Crystal record: InGa5PAs5 (Cm)

The starting structure is that of GaAs (P6_3mc), with 1/6 of the Ga replaced by In and 1/6 of the As replaced by P in one ordered arrangement.

How was it computed?
Structure relaxed by PBE in the program VASP. Also run on that structure: the hybrid HSE06@PBE (GPAW). Relaxed separately: the machine-learned potential MACE-MPA-0+D3(BJ).

Computing times, on virtual CPUs of a shared server
Method | k-points | One run
PBE (VASP) | 6×6×3 | not given
r2SCAN (VASP) | 6×6×3 | not given
HSE06@PBE (GPAW) | 3×3×2 | 3.6 min on 2 CPUs
MACE-MPA-0+D3(BJ) | n/a | under 1 s on 1 CPU
One run is the wall time to compute the 12-atom cell from scratch, at fixed geometry with those k-points, plus any analysis of its bands, orbitals and charges, which differs between methods.

The formation energy's elemental references include orthorhombic P.

Where are the atoms?
{"space_group": "Cm (No. 8)", "abc_angstrom": [15.175, 4.072, 9.746], "angles": [90, 105.83, 90], "sites": [["P", "2a", 0.9359, 0, 0.7455], ["Ga", "2a", 0.1094, 0, 0.2208], ["Ga", "2a", 0.722, 0, 0.9478], ["Ga", "2a", 0.4465, 0, 0.8847], ["Ga", "2a", 0.0507, 0, 0.6174], ["Ga", "2a", 0.3918, 0, 0.2713], ["As", "2a", 0.321, 0, 0.0085], ["As", "2a", 0.5964, 0, 0.0696], ["As", "2a", 0.6465, 0, 0.6872], ["As", "2a", 0.9875, 0, 0.35], ["As", "2a", 0.2646, 0, 0.3864], ["In", "2a", 0.7796, 0, 0.559]]}

What does the calculation predict?
Property | Method and value
Band gap (eV) | PBE gives 0.09, HSE06@PBE gives 0.80
Formation energy (eV/atom) | PBE gives −0.313, MACE-MPA-0+D3(BJ) gives −0.295
Volume per atom (Å³) | PBE gives 24.14, MACE-MPA-0+D3(BJ) gives 23.40
Bulk modulus (GPa) | MACE-MPA-0+D3(BJ) gives 73

The PBE gap is so narrow that the bands may be crossed or inverted.

What is known of its stability?
At 0 K, MACE-MPA-0+D3(BJ) finds no imaginary vibration in a supercell of 24 atoms.